Crystal record: Sr2Si2S3O3 (Fmmm)

This crystal was derived from SrSiO3 (Pm-3m) by replacing 50% of the O by S in an ordered pattern.

The geometry is from r2SCAN (VASP, 520 eV cutoff) under symmetry constraints. Single-point runs followed with LDA (Quantum ESPRESSO). Values from the machine-learned potential SevenNet-l3i5 follow a separate relaxation.

Computing times, on virtual CPUs of a shared Intel Xeon server
Method | k-points | One run
r2SCAN (VASP) | 8×8×8 | not given
r2SCAN (GPAW) | 8×8×8 | 13 min on 8 CPUs
LDA (Quantum ESPRESSO) | 8×8×8 | not given
r2SCAN+D3(BJ) (VASP) | 8×8×8 | not given
rMGGAC (VASP) | 8×8×8 | not given
SevenNet-l3i5 | n/a | under 1 s on 1 CPU
One run is the wall time to compute the 10-atom cell from scratch, at fixed geometry with those k-points, plus any analysis of its bands, orbitals and charges, which differs between methods.

The cell's proportions changed by 32% as it relaxed. A machine-learned potential finds that this structure, once disturbed, distorts and gains at least 465 meV per atom. The formation energy's elemental references include the S8 molecule. The density of states is a broadened average over interpolated bands, and can be 20% or more from the value at the Fermi level itself.

data_Sr2Si2S3O3
_symmetry_space_group_name_H-M 'Fmmm'
_symmetry_Int_Tables_number 69
_cell_length_a 7.105
_cell_length_b 8.771
_cell_length_c 9.495
_cell_angle_alpha 90
_cell_angle_beta 90
_cell_angle_gamma 90
loop_
_atom_site_label
_atom_site_fract_x
_atom_site_fract_y
_atom_site_fract_z
S1 0 0.25 0.25
O1 0.25 0.25 0
S2 0 0 0
O2 0 0 0.5
Si1 0 0.2747 0
Sr1 0.25 0 0.25

At 0 K, SevenNet-l3i5 finds it unstable, with imaginary vibration at the zone centre (down to 275i cm⁻¹).

Property | Method and value
Formation energy (eV/atom) | r2SCAN gives −1.751, SevenNet-l3i5 gives −1.530
Volume per atom (Å³) | r2SCAN gives 14.79, SevenNet-l3i5 gives 15.09
Bulk modulus (GPa) | SevenNet-l3i5 gives 93
Density of states within 0.4 eV of E_F (states/eV per atom) | r2SCAN gives 0.16, LDA gives 0.20

It has no band gap in r2SCAN, and the states at the Fermi level are mainly S p and O p.